Relaxed structures: CoNiSi2

One point defect at a time was put into CoNiSi2: Si vacancy (next to 2 Co, 4 Ni and 2 Si); Si vacancy (next to 4 Co, 2 Ni and 2 Si). The perfect cell has 32 atoms. Its lattice was held, and the atoms relaxed.

A neutral Si vacancy (next to 2 Co, 4 Ni and 2 Si) in CoNiSi2 (Pmc21), 32-atom cell, relaxed in PBEsol:
31
Lattice="0 5.7405 5.1814 0 -5.7405 5.1814 6.2345 0 5.1814" pbc="T T T"
Co 0 0.316 2.647
Si 0 -1.787 3.519
Si 0 3.856 3.501
Si 1.59 0.968 4.225
Ni 1.509 -2.526 5.11
Co 0 -0.323 5.222
Co 3.201 -0.3 5.219
Ni 1.553 3.18 5.174
Co 0 5.332 5.168
Si 3.061 -3.909 6.117
Si 0 1.798 6.129
Si 3.173 1.832 6.117
Si 1.562 -1.025 6.788
Si 4.699 -0.958 6.818
Si 1.535 4.782 6.818
Ni 4.662 -3.191 7.745
Ni 1.573 2.55 7.745
Co 3.171 -5.414 7.815
Ni 1.62 -3.197 7.762
Co 0 0.299 7.793
Co 3.064 0.326 7.815
Ni 4.615 2.544 7.762
Si 3.116 -1.804 8.747
Si 3.119 3.936 8.747
Si 4.645 0.968 9.407
Si 4.785 -4.695 9.465
Si 1.45 1.045 9.465
Ni 4.726 -2.526 10.292
Co 3.033 -0.3 10.4
Ni 4.682 3.18 10.355
Si 4.672 -1.025 11.969

A neutral Si vacancy (next to 4 Co, 2 Ni and 2 Si) in CoNiSi2 (Pmc21), 32-atom cell, relaxed in PBEsol:
31
Lattice="0 5.7405 5.1814 0 -5.7405 5.1814 6.2345 0 5.1814" pbc="T T T"
Si 0.021 -1.79 3.536
Si 0.024 3.905 3.552
Ni 1.559 -2.541 5.146
Co 0.035 -0.347 5.249
Co 3.082 -0.347 5.249
Ni 1.559 3.282 5.218
Si 0.09 1.774 6.075
Si 3.027 1.774 6.075
Si 1.559 -1.001 6.83
Si 4.658 -1.003 6.793
Si 1.559 4.862 6.821
Ni 4.703 -3.203 7.734
Ni 1.559 2.539 7.749
Ni 4.649 2.538 7.734
Co 3.2 -5.435 7.789
Ni 1.559 -3.207 7.771
Co 3.15 0.31 7.822
Co 6.152 0.305 7.789
Si 3.094 -1.835 8.734
Si 3.097 3.95 8.717
Si 4.613 -4.736 9.419
Si 1.559 0.968 9.403
Si 4.739 1.004 9.419
Ni 4.647 -2.547 10.332
Ni 4.704 3.193 10.332
Co 3.167 -0.296 10.385
Co 6.185 5.444 10.385
Si 6.229 -3.922 11.315
Si 3.122 1.818 11.315
Si 4.694 -1.003 11.975
Co 6.202 0.31 13.003
